Relaxed structures: AgIn2

A uniaxial stress strained AgIn2 along [001]. Positive strain is tensile. The atoms and the rest of the lattice relaxed, so that the only stress is the imposed one.

AgIn2 (I4/mcm), relaxed in PBEsol (GPAW) (doubtful: the k-mesh, or the interpolation on it, may be too coarse):
{"group": "I4/mcm", "cell": {"a": 6.774, "c": 5.651}, "sites": [["Ag", "4a", 0, 0, 0.25], ["In", "8h", 0.155, 0.345, 0.5]]}

AgIn2 (I4/mcm), relaxed in r2SCAN+SOC (our DFT code) (doubtful: the k-mesh, or the interpolation on it, may be too coarse):
{"group": "I4/mcm", "cell": {"a": 6.85, "c": 5.729}, "sites": [["Ag", "4a", 0, 0, 0.25], ["In", "8h", 0.1551, 0.3449, 0.5]]}

AgIn2 (I4/mcm), -1.5% uniaxial strain along [001], relaxed in r2SCAN (our DFT code) (doubtful: the k-mesh, or the interpolation on it, may be too coarse):
{"group": "I4/mcm", "cell": {"a": 6.891, "c": 5.649}, "sites": [["Ag", "4a", 0, 0, 0.25], ["In", "8h", 0.1545, 0.3455, 0.5]]}

AgIn2 (I4/mcm), -1.5% uniaxial strain along [001], relaxed in PBEsol (GPAW) (doubtful: the k-mesh, or the interpolation on it, may be too coarse):
{"group": "I4/mcm", "cell": {"a": 6.813, "c": 5.566}, "sites": [["Ag", "4a", 0, 0, 0.25], ["In", "8h", 0.1543, 0.3457, 0.5]]}

AgIn2 (I4/mcm), -1.5% uniaxial strain along [001], relaxed in LDA (our DFT code) (doubtful: the k-mesh, or the interpolation on it, may be too coarse):
{"group": "I4/mcm", "cell": {"a": 6.742, "c": 5.514}, "sites": [["Ag", "4a", 0, 0, 0.25], ["In", "8h", 0.1543, 0.3457, 0.5]]}

AgIn2 (I4/mcm), -1.5% uniaxial strain along [001], relaxed in r2SCAN+SOC (our DFT code) (doubtful: the k-mesh, or the interpolation on it, may be too coarse):
{"group": "I4/mcm", "cell": {"a": 6.889, "c": 5.643}, "sites": [["Ag", "4a", 0, 0, 0.25], ["In", "8h", 0.1545, 0.3455, 0.5]]}

AgIn2 (I4/mcm), -1.5% uniaxial strain along [001], relaxed in HSE06 (our DFT code) (doubtful: the k-mesh, or the interpolation on it, may be too coarse):
{"group": "I4/mcm", "cell": {"a": 6.993, "c": 5.535}, "sites": [["Ag", "4a", 0, 0, 0.25], ["In", "8h", 0.1547, 0.3453, 0]]}

AgIn2 (I4/mcm), -1.5% uniaxial strain along [001], relaxed in HISS (our DFT code) (doubtful: the k-mesh, or the interpolation on it, may be too coarse):
{"group": "I4/mcm", "cell": {"a": 6.964, "c": 5.515}, "sites": [["Ag", "4a", 0, 0, 0.25], ["In", "8h", 0.1546, 0.3454, 0]]}

AgIn2 (I4/mcm), -0.75% uniaxial strain along [001], relaxed in r2SCAN (our DFT code) (doubtful: the k-mesh, or the interpolation on it, may be too coarse):
{"group": "I4/mcm", "cell": {"a": 6.87, "c": 5.692}, "sites": [["Ag", "4a", 0, 0, 0.25], ["In", "8h", 0.1548, 0.3452, 0.5]]}

AgIn2 (I4/mcm), -0.75% uniaxial strain along [001], relaxed in PBEsol (GPAW) (doubtful: the k-mesh, or the interpolation on it, may be too coarse):
{"group": "I4/mcm", "cell": {"a": 6.793, "c": 5.608}, "sites": [["Ag", "4a", 0, 0, 0.25], ["In", "8h", 0.1546, 0.3454, 0.5]]}

AgIn2 (I4/mcm), -0.75% uniaxial strain along [001], relaxed in LDA (our DFT code) (doubtful: the k-mesh, or the interpolation on it, may be too coarse):
{"group": "I4/mcm", "cell": {"a": 6.721, "c": 5.556}, "sites": [["Ag", "4a", 0, 0, 0.25], ["In", "8h", 0.1546, 0.3454, 0.5]]}

AgIn2 (I4/mcm), -0.75% uniaxial strain along [001], relaxed in r2SCAN+SOC (our DFT code) (doubtful: the k-mesh, or the interpolation on it, may be too coarse):
{"group": "I4/mcm", "cell": {"a": 6.868, "c": 5.686}, "sites": [["Ag", "4a", 0, 0, 0.25], ["In", "8h", 0.1548, 0.3452, 0.5]]}

AgIn2 (I4/mcm), -0.75% uniaxial strain along [001], relaxed in HSE06 (our DFT code) (doubtful: the k-mesh, or the interpolation on it, may be too coarse):
{"group": "I4/mcm", "cell": {"a": 6.979, "c": 5.578}, "sites": [["Ag", "4a", 0, 0, 0.25], ["In", "8h", 0.155, 0.345, 0]]}

AgIn2 (I4/mcm), -0.75% uniaxial strain along [001], relaxed in HISS (our DFT code) (doubtful: the k-mesh, or the interpolation on it, may be too coarse):
{"group": "I4/mcm", "cell": {"a": 6.951, "c": 5.557}, "sites": [["Ag", "4a", 0, 0, 0.25], ["In", "8h", 0.155, 0.345, 0]]}

AgIn2 (I4/mcm), +0.75% uniaxial strain along [001], relaxed in r2SCAN (our DFT code) (doubtful: the k-mesh, or the interpolation on it, may be too coarse):
{"group": "I4/mcm", "cell": {"a": 6.839, "c": 5.778}, "sites": [["Ag", "4a", 0, 0, 0.25], ["In", "8h", 0.1556, 0.3444, 0.5]]}

AgIn2 (I4/mcm), +0.75% uniaxial strain along [001], relaxed in PBEsol (GPAW) (doubtful: the k-mesh, or the interpolation on it, may be too coarse):
{"group": "I4/mcm", "cell": {"a": 6.759, "c": 5.693}, "sites": [["Ag", "4a", 0, 0, 0.25], ["In", "8h", 0.1554, 0.3446, 0.5]]}

AgIn2 (I4/mcm), +0.75% uniaxial strain along [001], relaxed in LDA (our DFT code) (doubtful: the k-mesh, or the interpolation on it, may be too coarse):
{"group": "I4/mcm", "cell": {"a": 6.685, "c": 5.64}, "sites": [["Ag", "4a", 0, 0, 0.25], ["In", "8h", 0.1554, 0.3446, 0.5]]}

AgIn2 (I4/mcm), +0.75% uniaxial strain along [001], relaxed in r2SCAN+SOC (our DFT code) (doubtful: the k-mesh, or the interpolation on it, may be too coarse):
{"group": "I4/mcm", "cell": {"a": 6.835, "c": 5.772}, "sites": [["Ag", "4a", 0, 0, 0.25], ["In", "8h", 0.1556, 0.3444, 0.5]]}

AgIn2 (I4/mcm), +0.75% uniaxial strain along [001], relaxed in HSE06 (our DFT code) (doubtful: the k-mesh, or the interpolation on it, may be too coarse):
{"group": "I4/mcm", "cell": {"a": 6.941, "c": 5.662}, "sites": [["Ag", "4a", 0, 0, 0.25], ["In", "8h", 0.1554, 0.3446, 0]]}

AgIn2 (I4/mcm), +0.75% uniaxial strain along [001], relaxed in HISS (our DFT code) (doubtful: the k-mesh, or the interpolation on it, may be too coarse):
{"group": "I4/mcm", "cell": {"a": 6.916, "c": 5.641}, "sites": [["Ag", "4a", 0, 0, 0.25], ["In", "8h", 0.1553, 0.3447, 0]]}

AgIn2 (I4/mcm), +1.5% uniaxial strain along [001], relaxed in r2SCAN (our DFT code) (doubtful: the k-mesh, or the interpolation on it, may be too coarse):
{"group": "I4/mcm", "cell": {"a": 6.825, "c": 5.821}, "sites": [["Ag", "4a", 0, 0, 0.25], ["In", "8h", 0.1561, 0.3439, 0.5]]}

AgIn2 (I4/mcm), +1.5% uniaxial strain along [001], relaxed in PBEsol (GPAW) (doubtful: the k-mesh, or the interpolation on it, may be too coarse):
{"group": "I4/mcm", "cell": {"a": 6.745, "c": 5.735}, "sites": [["Ag", "4a", 0, 0, 0.25], ["In", "8h", 0.1558, 0.3442, 0.5]]}

AgIn2 (I4/mcm), +1.5% uniaxial strain along [001], relaxed in LDA (our DFT code) (doubtful: the k-mesh, or the interpolation on it, may be too coarse):
{"group": "I4/mcm", "cell": {"a": 6.671, "c": 5.682}, "sites": [["Ag", "4a", 0, 0, 0.25], ["In", "8h", 0.1559, 0.3441, 0.5]]}

AgIn2 (I4/mcm), +1.5% uniaxial strain along [001], relaxed in r2SCAN+SOC (our DFT code) (doubtful: the k-mesh, or the interpolation on it, may be too coarse):
{"group": "I4/mcm", "cell": {"a": 6.821, "c": 5.815}, "sites": [["Ag", "4a", 0, 0, 0.25], ["In", "8h", 0.1561, 0.3439, 0.5]]}

AgIn2 (I4/mcm), +1.5% uniaxial strain along [001], relaxed in HSE06 (our DFT code) (doubtful: the k-mesh, or the interpolation on it, may be too coarse):
{"group": "I4/mcm", "cell": {"a": 6.918, "c": 5.704}, "sites": [["Ag", "4a", 0, 0, 0.25], ["In", "8h", 0.1556, 0.3444, 0.5]]}

AgIn2 (I4/mcm), +1.5% uniaxial strain along [001], relaxed in HISS (our DFT code) (doubtful: the k-mesh, or the interpolation on it, may be too coarse):
{"group": "I4/mcm", "cell": {"a": 6.893, "c": 5.683}, "sites": [["Ag", "4a", 0, 0, 0.25], ["In", "8h", 0.1554, 0.3446, 0.5]]}

AgIn2 (I4/mcm), +1.5% uniaxial strain along [001], other dimensions held, relaxed in r2SCAN (our DFT code) (doubtful: the k-mesh, or the interpolation on it, may be too coarse):
{"group": "I4/mcm", "cell": {"a": 6.853, "c": 5.821}, "sites": [["Ag", "4a", 0, 0, 0.25], ["In", "8h", 0.156, 0.344, 0.5]]}

AgIn2 (I4/mcm), +1.5% uniaxial strain along [001], other dimensions held, relaxed in PBEsol (GPAW) (doubtful: the k-mesh, or the interpolation on it, may be too coarse):
{"group": "I4/mcm", "cell": {"a": 6.774, "c": 5.735}, "sites": [["Ag", "4a", 0, 0, 0.25], ["In", "8h", 0.1557, 0.3443, 0.5]]}

AgIn2 (I4/mcm), +1.5% uniaxial strain along [001], other dimensions held, relaxed in LDA (our DFT code) (doubtful: the k-mesh, or the interpolation on it, may be too coarse):
{"group": "I4/mcm", "cell": {"a": 6.702, "c": 5.682}, "sites": [["Ag", "4a", 0, 0, 0.25], ["In", "8h", 0.1558, 0.3442, 0.5]]}

AgIn2 (I4/mcm), +1.5% uniaxial strain along [001], other dimensions held, relaxed in r2SCAN+SOC (our DFT code) (doubtful: the k-mesh, or the interpolation on it, may be too coarse):
{"group": "I4/mcm", "cell": {"a": 6.85, "c": 5.815}, "sites": [["Ag", "4a", 0, 0, 0.25], ["In", "8h", 0.1559, 0.3441, 0.5]]}

AgIn2 (I4/mcm), +1.5% uniaxial strain along [001], other dimensions held, relaxed in HSE06 (our DFT code) (doubtful: the k-mesh, or the interpolation on it, may be too coarse):
{"group": "I4/mcm", "cell": {"a": 6.959, "c": 5.704}, "sites": [["Ag", "4a", 0, 0, 0.25], ["In", "8h", 0.1557, 0.3443, 0.5]]}

AgIn2 (I4/mcm), +1.5% uniaxial strain along [001], other dimensions held, relaxed in HISS (our DFT code) (doubtful: the k-mesh, or the interpolation on it, may be too coarse):
{"group": "I4/mcm", "cell": {"a": 6.933, "c": 5.683}, "sites": [["Ag", "4a", 0, 0, 0.25], ["In", "8h", 0.1554, 0.3446, 0.5]]}
